Relaxed structures: MgZrRhIn

In MgZrRhIn, one Zr atom in 16 was replaced by Sc, Hf or Ta. All runs used one cell of 64 atoms, in which the atoms and the lattice relaxed.

Sc substituting for Zr in MgZrRhIn (F-43m), 1 in 16, relaxed in r2SCAN (our DFT code):
{"group": "I-43m", "cell": {"a": 13.202}, "sites": [["In", "8c", 0.2489, 0.2489, 0.2489], ["In", "12d", 0, 0.25, 0.5], ["In", "12e", 0, 0, 0.2492], ["Mg", "8c", 0.1235, 0.1235, 0.1235], ["Mg", "24g", 0.125, 0.125, 0.6255], ["Rh", "8c", 0.1277, 0.1277, 0.8723], ["Rh", "24g", 0.1248, 0.3752, 0.6248], ["Sc", "2a", 0, 0, 0], ["Zr", "6b", 0, 0, 0.5], ["Zr", "24g", 0, 0.25, 0.75]]}

Sc substituting for Zr in MgZrRhIn (F-43m), 1 in 16, relaxed in PBEsol (our DFT code):
{"group": "I-43m", "cell": {"a": 13.114}, "sites": [["In", "8c", 0.2488, 0.2488, 0.2488], ["In", "12d", 0, 0.25, 0.5], ["In", "12e", 0, 0, 0.2493], ["Mg", "8c", 0.1234, 0.1234, 0.1234], ["Mg", "24g", 0.1251, 0.1251, 0.6255], ["Rh", "8c", 0.1275, 0.1275, 0.8725], ["Rh", "24g", 0.1247, 0.3752, 0.6248], ["Sc", "2a", 0, 0, 0], ["Zr", "6b", 0, 0, 0.5], ["Zr", "24g", 0, 0.2499, 0.2499]]}

Sc substituting for Zr in MgZrRhIn (F-43m), 1 in 16, relaxed in HSE06 (VASP):
{"group": "I-43m", "cell": {"a": 13.159}, "sites": [["In", "8c", 0.2489, 0.2489, 0.2489], ["In", "12d", 0, 0.25, 0.5], ["In", "12e", 0, 0, 0.2491], ["Mg", "8c", 0.1238, 0.1238, 0.1238], ["Mg", "24g", 0.1251, 0.1251, 0.6256], ["Rh", "8c", 0.1279, 0.1279, 0.8721], ["Rh", "24g", 0.1246, 0.1246, 0.3752], ["Sc", "2a", 0, 0, 0], ["Zr", "6b", 0, 0, 0.5], ["Zr", "24g", 0.0002, 0.25, 0.75]]}

Hf substituting for Zr in MgZrRhIn (F-43m), 1 in 16, relaxed in r2SCAN (our DFT code):
{"group": "I-43m", "cell": {"a": 13.195}, "sites": [["Hf", "2a", 0, 0, 0], ["In", "8c", 0.2498, 0.2498, 0.7502], ["In", "12d", 0, 0.25, 0.5], ["In", "12e", 0, 0, 0.2499], ["Mg", "8c", 0.1248, 0.1248, 0.1248], ["Mg", "24g", 0.1249, 0.1249, 0.6251], ["Rh", "8c", 0.124, 0.124, 0.876], ["Rh", "24g", 0.125, 0.125, 0.3749], ["Zr", "6b", 0, 0, 0.5], ["Zr", "24g", 0.0002, 0.25, 0.25]]}

Hf substituting for Zr in MgZrRhIn (F-43m), 1 in 16, relaxed in PBEsol (our DFT code):
{"group": "I-43m", "cell": {"a": 13.109}, "sites": [["Hf", "2a", 0, 0, 0], ["In", "8c", 0.2497, 0.2497, 0.7503], ["In", "12d", 0, 0.25, 0.5], ["In", "12e", 0, 0, 0.25], ["Mg", "8c", 0.1249, 0.1249, 0.1249], ["Mg", "24g", 0.1249, 0.1249, 0.625], ["Rh", "8c", 0.124, 0.124, 0.876], ["Rh", "24g", 0.1251, 0.1251, 0.3749], ["Zr", "6b", 0, 0, 0.5], ["Zr", "24g", 0.0001, 0.25, 0.25]]}

Hf substituting for Zr in MgZrRhIn (F-43m), 1 in 16, relaxed in HSE06 (our DFT code):
{"group": "I-43m", "cell": {"a": 13.157}, "sites": [["Hf", "2a", 0, 0, 0], ["In", "8c", 0.2498, 0.2498, 0.7502], ["In", "12d", 0, 0.25, 0.5], ["In", "12e", 0, 0, 0.2499], ["Mg", "8c", 0.125, 0.125, 0.125], ["Mg", "24g", 0.1249, 0.1249, 0.6251], ["Rh", "8c", 0.1243, 0.1243, 0.8757], ["Rh", "24g", 0.125, 0.125, 0.3749], ["Zr", "6b", 0, 0, 0.5], ["Zr", "24g", 0.0001, 0.25, 0.25]]}

Ta substituting for Zr in MgZrRhIn (F-43m), 1 in 16, relaxed in r2SCAN (our DFT code):
{"group": "I-43m", "cell": {"a": 13.189}, "sites": [["In", "8c", 0.2491, 0.2491, 0.7509], ["In", "12d", 0, 0.25, 0.5], ["In", "12e", 0, 0, 0.2519], ["Mg", "8c", 0.1227, 0.1227, 0.1227], ["Mg", "24g", 0.1242, 0.3747, 0.3747], ["Rh", "8c", 0.1191, 0.1191, 0.8809], ["Rh", "24g", 0.1252, 0.3745, 0.6255], ["Ta", "2a", 0, 0, 0], ["Zr", "6b", 0, 0, 0.5], ["Zr", "24g", 0.0005, 0.2494, 0.2494]]}

Ta substituting for Zr in MgZrRhIn (F-43m), 1 in 16, relaxed in PBEsol (our DFT code):
{"group": "I-43m", "cell": {"a": 13.103}, "sites": [["In", "8c", 0.2491, 0.2491, 0.7509], ["In", "12d", 0, 0.25, 0.5], ["In", "12e", 0, 0, 0.2519], ["Mg", "8c", 0.123, 0.123, 0.123], ["Mg", "24g", 0.1242, 0.3747, 0.3747], ["Rh", "8c", 0.1195, 0.1195, 0.8805], ["Rh", "24g", 0.1252, 0.3745, 0.6255], ["Ta", "2a", 0, 0, 0], ["Zr", "6b", 0, 0, 0.5], ["Zr", "24g", 0.0004, 0.2495, 0.2495]]}
